Relaxed structures: Sn3As4

In Sn3As4, every Sn atom was replaced by Si, Ge or Pb. Each began in the structure of Sn3As4, and the atoms and the lattice relaxed within its symmetry.

Sn3As4 (P-43m), relaxed in r2SCAN (our DFT code):
{"group": "P-43m", "cell": {"a": 5.816}, "sites": [["As", "4e", 0.2161, 0.2161, 0.2161], ["Sn", "3c", 0, 0.5, 0.5]]}

Sn3As4 (P-43m), relaxed in PBEsol (our DFT code):
{"group": "P-43m", "cell": {"a": 5.741}, "sites": [["As", "4e", 0.2089, 0.2089, 0.2089], ["Sn", "3c", 0, 0.5, 0.5]]}

Sn3As4 (P-43m), relaxed in TPSS (VASP):
{"group": "P-43m", "cell": {"a": 5.819}, "sites": [["As", "4e", 0.2119, 0.2119, 0.2119], ["Sn", "3c", 0, 0.5, 0.5]]}

Sn3As4 (P-43m), relaxed in rev-vdW-DF2 (CP2K):
{"group": "P-43m", "cell": {"a": 5.867}, "sites": [["As", "4e", 0.2105, 0.2105, 0.2105], ["Sn", "3c", 0, 0.5, 0.5]]}

Si3As4 (P-43m), relaxed in r2SCAN (our DFT code):
{"group": "P-43m", "cell": {"a": 5.329}, "sites": [["As", "4e", 0.2241, 0.2241, 0.2241], ["Si", "3c", 0, 0.5, 0.5]]}

Si3As4 (P-43m), relaxed in PBEsol (our DFT code):
{"group": "P-43m", "cell": {"a": 5.288}, "sites": [["As", "4e", 0.2192, 0.2192, 0.2192], ["Si", "3c", 0, 0.5, 0.5]]}

Si3As4 (P-43m), relaxed in TPSS (VASP):
{"group": "P-43m", "cell": {"a": 5.339}, "sites": [["As", "4e", 0.2214, 0.2214, 0.2214], ["Si", "3c", 0, 0.5, 0.5]]}

Si3As4 (P-43m), relaxed in rev-vdW-DF2 (CP2K):
{"group": "P-43m", "cell": {"a": 5.365}, "sites": [["As", "4e", 0.2193, 0.2193, 0.2193], ["Si", "3c", 0, 0.5, 0.5]]}

Ge3As4 (P-43m), relaxed in r2SCAN (our DFT code):
{"group": "P-43m", "cell": {"a": 5.463}, "sites": [["As", "4e", 0.2207, 0.2207, 0.2207], ["Ge", "3c", 0, 0.5, 0.5]]}

Ge3As4 (P-43m), relaxed in PBEsol (our DFT code):
{"group": "P-43m", "cell": {"a": 5.415}, "sites": [["As", "4e", 0.2153, 0.2153, 0.2153], ["Ge", "3c", 0, 0.5, 0.5]]}

Ge3As4 (P-43m), relaxed in TPSS (VASP):
{"group": "P-43m", "cell": {"a": 5.494}, "sites": [["As", "4e", 0.2174, 0.2174, 0.2174], ["Ge", "3c", 0, 0.5, 0.5]]}

Ge3As4 (P-43m), relaxed in rev-vdW-DF2 (CP2K):
{"group": "P-43m", "cell": {"a": 5.522}, "sites": [["As", "4e", 0.2157, 0.2157, 0.2157], ["Ge", "3c", 0, 0.5, 0.5]]}

Pb3As4 (P-43m), relaxed in PBEsol (our DFT code):
{"group": "P-43m", "cell": {"a": 5.852}, "sites": [["As", "4e", 0.1996, 0.1996, 0.1996], ["Pb", "3c", 0, 0.5, 0.5]]}

Pb3As4 (P-43m), relaxed in TPSS (VASP):
{"group": "P-43m", "cell": {"a": 5.965}, "sites": [["As", "4e", 0.2044, 0.2044, 0.2044], ["Pb", "3c", 0, 0.5, 0.5]]}

Pb3As4 (P-43m), relaxed in rev-vdW-DF2 (CP2K):
{"group": "P-43m", "cell": {"a": 5.992}, "sites": [["As", "4e", 0.2052, 0.2052, 0.2052], ["Pb", "3c", 0, 0.5, 0.5]]}

Ge3As4 (P-43m), held on the lattice of Sn3As4, relaxed in r2SCAN (our DFT code):
{"group": "P-43m", "cell": {"a": 5.818}, "sites": [["As", "4e", 0.2312, 0.2312, 0.2312], ["Ge", "3c", 0, 0.5, 0.5]]}

Ge3As4 (P-43m), held on the lattice of Sn3As4, relaxed in PBEsol (our DFT code):
{"group": "P-43m", "cell": {"a": 5.746}, "sites": [["As", "4e", 0.2271, 0.2271, 0.2271], ["Ge", "3c", 0, 0.5, 0.5]]}

Ge3As4 (P-43m), held on the lattice of Sn3As4, relaxed in TPSS (VASP):
{"group": "P-43m", "cell": {"a": 5.823}, "sites": [["As", "4e", 0.2284, 0.2284, 0.2284], ["Ge", "3c", 0, 0.5, 0.5]]}

Ge3As4 (P-43m), held on the lattice of Sn3As4, relaxed in rev-vdW-DF2 (CP2K):
{"group": "P-43m", "cell": {"a": 5.871}, "sites": [["As", "4e", 0.2265, 0.2265, 0.2265], ["Ge", "3c", 0, 0.5, 0.5]]}
